Computed properties of CuSbAs2 (I-42d)

The starting structure is a calculated one from the Alexandria database (agm002822830).

VASP relaxed the cell in r2SCAN, with PBE PAW potentials (Cu, As, Sb), a 500 eV cutoff, Gaussian smearing of 0.1 eV. That geometry also served for the hybrid HSE06 (VASP). A copy was also relaxed with PBEsol (VASP) and the machine-learned potential SevenNet-0.

Computing times, on virtual CPUs of a shared Intel Xeon server
Method | k-points | One run
r2SCAN (VASP) | 9×9×9 | not given
r2SCAN (GPAW) | 9×9×9 | 6.2 min on 8 CPUs
PBEsol (VASP) | 9×9×9 | not given
v2-sregTM (VASP) | 9×9×9 | not given
HSE06 (VASP) | 8×8×8 | not given
SevenNet-0 | n/a | under 1 s on 1 CPU
One run is the wall time to compute the 8-atom cell from scratch, at fixed geometry with those k-points, plus any analysis of its bands, orbitals and charges, which differs between methods. HSE06 (VASP) takes its exact exchange from every second k-point along each axis.

HSE06 tends to make a metal's bands too wide and its moments too large, so a GGA is often nearer to measurement. The density of states is a broadened average over interpolated bands, and can be 20% or more from the value at the Fermi level itself.

Property | Method and value
Formation energy (eV/atom) | r2SCAN gives 0.033, PBEsol gives 0.108, SevenNet-0 gives 0.073
Volume per atom (Å³) | r2SCAN gives 24.20, PBEsol gives 23.94, SevenNet-0 gives 25.03
Bulk modulus (GPa) | SevenNet-0 gives 52
Density of states at E_F (states/eV per atom) | r2SCAN gives 0.10, HSE06 gives 0.02, PBEsol gives 0.16

It has no band gap in r2SCAN, and the states at the Fermi level are mainly As p and Cu d. It has none in HSE06 either.

At 0 K, SevenNet-0 finds no imaginary vibration in a supercell of 64 atoms. In r2SCAN it is unstable against its elements.

The crystal is tetragonal (I-42d). Its primitive cell in fractional coordinates:
a, b, c = 7.103, 7.103, 7.103 Å; α, β, γ = 132.07°, 132.07°, 70.11°
Cu 0.75 0.25 0.5
Cu 0 0 0
As 0.6688 0.625 0.5438
As 0.375 0.9188 0.0438
As 0.0812 0.125 0.4562
As 0.875 0.3312 0.9562
Sb 0.25 0.75 0.5
Sb 0.5 0.5 0